SrCd2SnSi (I4mm)

SrCd2SnSi was modelled from SrMg2SnSi (I4mm) by replacing Mg by Cd.

Method
Structure relaxed by PBEsol in our DFT code. Relaxed separately: the hybrid HSE06 (our DFT code).

Computing times, on virtual CPUs of a shared AMD EPYC server
Method | k-points | One run
PBEsol (our DFT code) | 8×8×8 | 48 s on 1 CPU
r2SCAN (our DFT code) | 8×8×8 | 39 s on 1 CPU
SCAN+rVV10 (VASP) | 8×8×8 | not given
HSE06 (our DFT code) | 7×7×7 | 52 s on 6 CPUs
One run is the wall time to compute the 5-atom cell from scratch, at fixed geometry with those k-points, plus any analysis of its bands, orbitals and charges, which differs between methods.

The plasma energy is the unscreened one, from the bands' slopes on the Fermi surface, which was sampled on a fine grid of its own, and not on the k-mesh. It is not the plasmon's energy, which is shifted by transitions between bands. Among metals that have been measured, Drude fits to optical data mostly come within 10% of such values for simple and noble metals. They are up to about 40% lower for transition metals and their compounds, and lower still for strongly correlated ones. The mean over directions is a root mean square. The product ρλ of resistivity and mean free path follows from the Fermi surface alone, which was sampled on a fine grid of its own, and not on the k-mesh. It assumes one mean free path λ for all electrons, and gives neither ρ nor λ by itself. The smaller it is, the less resistivity a thin film's or wire's surfaces add. As a guide to real films it is rough: among metals that have been measured, fits to resistivity against thickness match it for some, and are larger for most, at times tenfold. The mean over directions is a harmonic one. HSE06 tends to make a metal's bands too wide and its moments too large, so a GGA is often nearer to measurement.

Structure
The crystal is tetragonal, I4mm (No. 107), with a = 4.601 Å, c = 11.640 Å. Its sites are Cd 4b (0, 1/2, 0.2612); Si 2a (0, 0, 0.3852); Sr 2a (0, 0, 0.9995); Sn 2a (0, 0, 0.6101).

Stability
At 0 K, PBEsol finds it unstable, with imaginary vibration at the zone centre (down to 38i cm⁻¹).

Properties
Method | Formation energy (eV/atom) | Volume per atom (Å³) | Drude plasma energy (mean over directions), in eV | Resistivity times mean free path, ρλ (mean over directions), in 10⁻¹⁶ Ω m²
PBEsol | −0.274 | 24.64 | 4.19 | 18.8
HSE06 | −0.256 | 25.58 | n/a | n/a

It has no band gap in PBEsol. It has none in HSE06 either. BLYP in the program VASP disagrees on the volume per atom, giving 28.34 Å³.